Crystal record: RbCdYBr6 (P312)

RbCdYBr6 was derived from RbCdInBr6 (P312) by replacing In by Y.

r2SCAN: meta-GGA DFT (our DFT code), gave the structure
HSE06: hybrid DFT (our DFT code), at the r2SCAN geometry
PBEsol: plane-wave DFT (our DFT code), relaxed for itself

Computing times, on virtual CPUs of a shared AMD EPYC server
Method | k-points | One run
r2SCAN (our DFT code) | 4×4×3 | 36 s on 1 CPU
PBEsol (our DFT code) | 4×4×3 | 22 s on 1 CPU
r2SCAN+D3(BJ)-ATM (our DFT code) | 4×4×3 | 20 s on 1 CPU
r2SCAN-L (VASP) | 4×4×3 | not given
HSE06 (our DFT code) | 2×2×2 | 37 s on 1 CPU
DD-RSH-CAM (our DFT code) | 2×2×2 | 53 s on 1 CPU
One run is the wall time to compute the 9-atom cell from scratch, at fixed geometry with those k-points, plus any analysis of its bands, orbitals and charges, which differs between methods. One run of DD-RSH-CAM (our DFT code) leaves out the run for its permittivity.

The formation energy's elemental references include the Br2 molecule.

Property | r2SCAN | HSE06 | PBEsol
Band gap (eV) | 3.94 | 4.59 | 3.31
Formation energy (eV/atom) | −1.896 | n/a | −1.672
Volume per atom (Å³) | 38.11 | n/a | 37.11
Mean static permittivity | 6.7 | n/a | 7.4
Bulk modulus (GPa) | n/a | n/a | 12
Harmonic-mean electron mass (m_e) | 0.650 | n/a | 0.556

In r2SCAN the gap is nearly direct; the valence edge is mainly Br p; the conduction edge is mainly Cd s and Y d. The hybrid DD-RSH-CAM in our DFT code disagrees on the band gap, giving 6.45 eV.

At 0 K, r2SCAN finds no imaginary vibration at the zone centre, though the machine-learned potential PET-OMAD-S finds a vibration that is very soft or unstable.

data_RbCdYBr6
_symmetry_space_group_name_H-M 'P312'
_symmetry_Int_Tables_number 149
_cell_length_a 7.228
_cell_length_b 7.228
_cell_length_c 7.58
_cell_angle_alpha 90
_cell_angle_beta 90
_cell_angle_gamma 120
loop_
_atom_site_label
_atom_site_fract_x
_atom_site_fract_y
_atom_site_fract_z
Br1 0.0015 0.6301 0.2869
Rb1 0 0 0
Cd1 0.3333 0.6667 0.5
Y1 0.6667 0.3333 0.5

Rb has 6 Br at 3.45 Å; Y has 6 Br at 2.81 Å; Cd has 6 Br at 2.79 Å.